Relaxed structures: Ga2AlP3

A uniaxial stress strained Ga2AlP3 along [001]. Positive strain is tensile. Indices refer to the conventional cell of the ordered crystal (Cc). On the cubic axes of the simpler crystal in which Al and Ga aren't told apart, [001] is of the type <211>. The atoms and the rest of the lattice relaxed, so that the only stress is the imposed one.

Ga2AlP3 (Cc), +0.75% uniaxial strain along [001], relaxed in PBEsol (VASP):
{"group": "Cc", "cell": {"a": 6.677, "b": 11.531, "c": 6.723, "beta": 109.77}, "sites": [["Al", "4a", 0.4163, 0.4165, 0.9991], ["Ga", "4a", 0.4166, 0.0833, 0.9993], ["Ga", "4a", 0.4168, 0.2496, 0.4995], ["P", "4a", 0.2918, 0.4161, 0.6246], ["P", "4a", 0.292, 0.2495, 0.1257], ["P", "4a", 0.2927, 0.0832, 0.6256]]}

Ga2AlP3 (Cc), +1.5% uniaxial strain along [001], relaxed in PBEsol (VASP):
{"group": "Cc", "cell": {"a": 6.681, "b": 11.506, "c": 6.773, "beta": 110.07}, "sites": [["Al", "4a", 0.416, 0.4165, 0.9986], ["Ga", "4a", 0.4164, 0.0833, 0.9989], ["Ga", "4a", 0.4165, 0.2496, 0.4991], ["P", "4a", 0.2921, 0.4162, 0.625], ["P", "4a", 0.2923, 0.2496, 0.1262], ["P", "4a", 0.2929, 0.0832, 0.626]]}

Ga2AlP3 (Cc), +2.25% uniaxial strain along [001], relaxed in PBEsol (VASP):
{"group": "Cc", "cell": {"a": 6.685, "b": 11.481, "c": 6.823, "beta": 110.37}, "sites": [["Al", "4a", 0.4177, 0.4165, 0.0019], ["Ga", "4a", 0.4171, 0.2496, 0.5013], ["Ga", "4a", 0.4172, 0.0833, 0.0015], ["P", "4a", 0.0402, 0.4168, 0.8737], ["P", "4a", 0.0407, 0.2504, 0.3734], ["P", "4a", 0.0409, 0.0838, 0.8745]]}

Ga2AlP3 (Cc), +2.25% uniaxial strain along [001], other dimensions held, relaxed in PBEsol (VASP):
{"group": "Cc", "cell": {"a": 6.69, "b": 11.558, "c": 6.823, "beta": 109.86}, "sites": [["Al", "4a", 0.4176, 0.4165, 0.0018], ["Ga", "4a", 0.417, 0.2496, 0.5012], ["Ga", "4a", 0.4171, 0.0833, 0.0013], ["P", "4a", 0.0403, 0.4168, 0.8737], ["P", "4a", 0.0407, 0.2504, 0.3735], ["P", "4a", 0.041, 0.0838, 0.8747]]}
